Relaxed structures: LaPt4CuGa2

In LaPt4CuGa2, one Ga atom in 8 was replaced by Si or Zn. All runs used one cell of 32 atoms, in which the atoms and the lattice relaxed.

LaPt4CuGa2 (R-3m), relaxed in r2SCAN+SOC:
{"group": "R-3m", "cell": {"a": 4.25, "c": 26.726}, "sites": [["Cu", "3b", 0, 0, 0.5], ["Ga", "6c", 0, 0, 0.2368], ["La", "3a", 0, 0, 0], ["Pt", "6c", 0, 0, 0.1346], ["Pt", "6c", 0, 0, 0.4059]]}

LaPt4CuGa2 (R-3m), relaxed in HISS:
{"group": "R-3m", "cell": {"a": 4.246, "c": 26.683}, "sites": [["Cu", "3b", 0, 0, 0.5], ["Ga", "6c", 0, 0, 0.2356], ["La", "3a", 0, 0, 0], ["Pt", "6c", 0, 0, 0.1335], ["Pt", "6c", 0, 0, 0.4059]]}

LaPt4CuGa2 (R-3m), relaxed in HSE06:
{"group": "R-3m", "cell": {"a": 4.258, "c": 26.712}, "sites": [["Cu", "3b", 0, 0, 0.5], ["Ga", "6c", 0, 0, 0.236], ["La", "3a", 0, 0, 0], ["Pt", "6c", 0, 0, 0.1337], ["Pt", "6c", 0, 0, 0.4055]]}

Si substituting for Ga in LaPt4CuGa2 (R-3m), 1 in 8, relaxed in r2SCAN:
{"group": "R3m", "cell": {"a": 8.479, "c": 26.829}, "sites": [["Cu", "3a", 0, 0, 0.4997], ["Cu", "9b", 0.1695, 0.339, 0.8344], ["Ga", "3a", 0, 0, 0.2352], ["Ga", "9b", 0.1668, 0.3335, 0.0964], ["Ga", "9b", 0.1676, 0.3352, 0.5701], ["La", "3a", 0, 0, 0.0002], ["La", "9b", 0.1671, 0.3341, 0.3332], ["Pt", "3a", 0, 0, 0.1311], ["Pt", "3a", 0, 0, 0.4059], ["Pt", "3a", 0, 0, 0.5943], ["Pt", "3a", 0, 0, 0.8602], ["Pt", "9b", 0.001, 0.5005, 0.5952], ["Pt", "9b", 0.0116, 0.5058, 0.4069], ["Pt", "9b", 0.1672, 0.3345, 0.1986], ["Pt", "9b", 0.1679, 0.3359, 0.4681], ["Si", "3a", 0, 0, 0.7647]]}

Si substituting for Ga in LaPt4CuGa2 (R-3m), 1 in 8, relaxed in PBEsol:
{"group": "R3m", "cell": {"a": 8.453, "c": 26.411}, "sites": [["Cu", "3a", 0, 0, 0.4996], ["Cu", "9b", 0.1694, 0.3388, 0.8343], ["Ga", "3a", 0, 0, 0.2359], ["Ga", "9b", 0.1667, 0.3334, 0.0957], ["Ga", "9b", 0.1676, 0.3352, 0.5707], ["La", "3a", 0, 0, 0.0004], ["La", "9b", 0.1671, 0.3343, 0.3332], ["Pt", "3a", 0, 0, 0.1308], ["Pt", "3a", 0, 0, 0.4049], ["Pt", "3a", 0, 0, 0.595], ["Pt", "3a", 0, 0, 0.8612], ["Pt", "9b", 0.0009, 0.5004, 0.5959], ["Pt", "9b", 0.0112, 0.5056, 0.406], ["Pt", "9b", 0.1673, 0.3347, 0.1992], ["Pt", "9b", 0.168, 0.3359, 0.4675], ["Si", "3a", 0, 0, 0.7644]]}

Si substituting for Ga in LaPt4CuGa2 (R-3m), 1 in 8, relaxed in r2SCAN+SOC:
{"group": "R3m", "cell": {"a": 8.477, "c": 26.777}, "sites": [["Cu", "3a", 0, 0, 0.4997], ["Cu", "9b", 0.1695, 0.339, 0.8343], ["Ga", "3a", 0, 0, 0.2355], ["Ga", "9b", 0.1667, 0.3334, 0.0961], ["Ga", "9b", 0.1676, 0.3352, 0.5704], ["La", "3a", 0, 0, 0.0002], ["La", "9b", 0.1671, 0.3341, 0.3332], ["Pt", "3a", 0, 0, 0.1311], ["Pt", "3a", 0, 0, 0.4061], ["Pt", "3a", 0, 0, 0.594], ["Pt", "3a", 0, 0, 0.8605], ["Pt", "9b", 0.0008, 0.5004, 0.5948], ["Pt", "9b", 0.0116, 0.5058, 0.4071], ["Pt", "9b", 0.1673, 0.3346, 0.1988], ["Pt", "9b", 0.1679, 0.3359, 0.468], ["Si", "3a", 0, 0, 0.7645]]}

Si substituting for Ga in LaPt4CuGa2 (R-3m), 1 in 8, relaxed in HSE06:
{"group": "R3m", "cell": {"a": 8.495, "c": 26.717}, "sites": [["Cu", "3a", 0, 0, 0.4997], ["Cu", "9b", 0.1698, 0.3397, 0.8344], ["Ga", "3a", 0, 0, 0.2346], ["Ga", "9b", 0.1668, 0.3336, 0.097], ["Ga", "9b", 0.1679, 0.3357, 0.5696], ["La", "3a", 0, 0, 0.0002], ["La", "9b", 0.1671, 0.3342, 0.3332], ["Pt", "3a", 0, 0, 0.1299], ["Pt", "3a", 0, 0, 0.4058], ["Pt", "3a", 0, 0, 0.5945], ["Pt", "3a", 0, 0, 0.8608], ["Pt", "9b", 0.0009, 0.5005, 0.5954], ["Pt", "9b", 0.0122, 0.5061, 0.4068], ["Pt", "9b", 0.1675, 0.335, 0.1998], ["Pt", "9b", 0.1682, 0.3364, 0.4669], ["Si", "3a", 0, 0, 0.7654]]}

Zn substituting for Ga in LaPt4CuGa2 (R-3m), 1 in 8, relaxed in r2SCAN:
{"group": "R3m", "cell": {"a": 8.508, "c": 26.68}, "sites": [["Cu", "3a", 0, 0, 0.5002], ["Cu", "9b", 0.0041, 0.502, 0.4994], ["Ga", "3a", 0, 0, 0.2376], ["Ga", "9b", 0.001, 0.5005, 0.2358], ["Ga", "9b", 0.0012, 0.5006, 0.7635], ["La", "3a", 0, 0, 0.0001], ["La", "9b", 0.1672, 0.3345, 0.3337], ["Pt", "3a", 0, 0, 0.1366], ["Pt", "3a", 0, 0, 0.4055], ["Pt", "3a", 0, 0, 0.5947], ["Pt", "3a", 0, 0, 0.8676], ["Pt", "9b", 0.0007, 0.5004, 0.8654], ["Pt", "9b", 0.0017, 0.5009, 0.1337], ["Pt", "9b", 0.1668, 0.3337, 0.9276], ["Pt", "9b", 0.1677, 0.3354, 0.7385], ["Zn", "3a", 0, 0, 0.7651]]}

Zn substituting for Ga in LaPt4CuGa2 (R-3m), 1 in 8, relaxed in PBEsol:
{"group": "R3m", "cell": {"a": 8.476, "c": 26.297}, "sites": [["Cu", "3a", 0, 0, 0.4999], ["Cu", "9b", 0.1685, 0.3371, 0.8338], ["Ga", "3a", 0, 0, 0.7618], ["Ga", "9b", 0.1671, 0.3342, 0.0967], ["Ga", "9b", 0.1672, 0.3344, 0.5706], ["La", "3a", 0, 0, 0.9999], ["La", "9b", 0.0012, 0.5006, 0.9996], ["Pt", "3a", 0, 0, 0.1322], ["Pt", "3a", 0, 0, 0.4046], ["Pt", "3a", 0, 0, 0.5953], ["Pt", "3a", 0, 0, 0.8642], ["Pt", "9b", 0.0002, 0.5001, 0.4049], ["Pt", "9b", 0.0017, 0.5008, 0.5956], ["Pt", "9b", 0.1671, 0.3341, 0.4675], ["Pt", "9b", 0.1674, 0.3349, 0.2001], ["Zn", "3a", 0, 0, 0.2358]]}

Zn substituting for Ga in LaPt4CuGa2 (R-3m), 1 in 8, relaxed in r2SCAN+SOC:
{"group": "R3m", "cell": {"a": 8.503, "c": 26.662}, "sites": [["Cu", "3a", 0, 0, 0.4999], ["Cu", "9b", 0.1687, 0.3375, 0.8339], ["Ga", "3a", 0, 0, 0.7621], ["Ga", "9b", 0.1672, 0.3344, 0.0972], ["Ga", "9b", 0.1672, 0.3344, 0.5702], ["La", "3a", 0, 0, 0.9999], ["La", "9b", 0.0011, 0.5006, 0.9996], ["Pt", "3a", 0, 0, 0.1323], ["Pt", "3a", 0, 0, 0.4057], ["Pt", "3a", 0, 0, 0.5943], ["Pt", "3a", 0, 0, 0.8635], ["Pt", "9b", 0.0003, 0.5002, 0.406], ["Pt", "9b", 0.0021, 0.5011, 0.5945], ["Pt", "9b", 0.167, 0.3341, 0.4679], ["Pt", "9b", 0.1675, 0.335, 0.1998], ["Zn", "3a", 0, 0, 0.2351]]}

Zn substituting for Ga in LaPt4CuGa2 (R-3m), 1 in 8, relaxed in HISS:
{"group": "R3m", "cell": {"a": 8.497, "c": 26.637}, "sites": [["Cu", "3a", 0, 0, 0.5004], ["Cu", "9b", 0.0042, 0.5021, 0.4994], ["Ga", "3a", 0, 0, 0.2367], ["Ga", "9b", 0.001, 0.5005, 0.7643], ["Ga", "9b", 0.001, 0.5005, 0.2349], ["La", "3a", 0, 0, 0], ["La", "9b", 0.1672, 0.3343, 0.3337], ["Pt", "3a", 0, 0, 0.1354], ["Pt", "3a", 0, 0, 0.4059], ["Pt", "3a", 0, 0, 0.5945], ["Pt", "3a", 0, 0, 0.8687], ["Pt", "9b", 0.0009, 0.5005, 0.8665], ["Pt", "9b", 0.0026, 0.5013, 0.1327], ["Pt", "9b", 0.1668, 0.3337, 0.9272], ["Pt", "9b", 0.1683, 0.3365, 0.7388], ["Zn", "3a", 0, 0, 0.7656]]}

Zn substituting for Ga in LaPt4CuGa2 (R-3m), 1 in 8, relaxed in HSE06:
{"group": "R3m", "cell": {"a": 8.522, "c": 26.64}, "sites": [["Cu", "3a", 0, 0, 0.5004], ["Cu", "9b", 0.0042, 0.5021, 0.4994], ["Ga", "3a", 0, 0, 0.2371], ["Ga", "9b", 0.001, 0.5005, 0.2354], ["Ga", "9b", 0.0011, 0.5005, 0.7639], ["La", "3a", 0, 0, 0], ["La", "9b", 0.1672, 0.3343, 0.3337], ["Pt", "3a", 0, 0, 0.1356], ["Pt", "3a", 0, 0, 0.4055], ["Pt", "3a", 0, 0, 0.5949], ["Pt", "3a", 0, 0, 0.8686], ["Pt", "9b", 0.001, 0.5005, 0.8664], ["Pt", "9b", 0.0025, 0.5012, 0.1328], ["Pt", "9b", 0.1668, 0.3336, 0.9276], ["Pt", "9b", 0.1682, 0.3363, 0.7383], ["Zn", "3a", 0, 0, 0.7652]]}
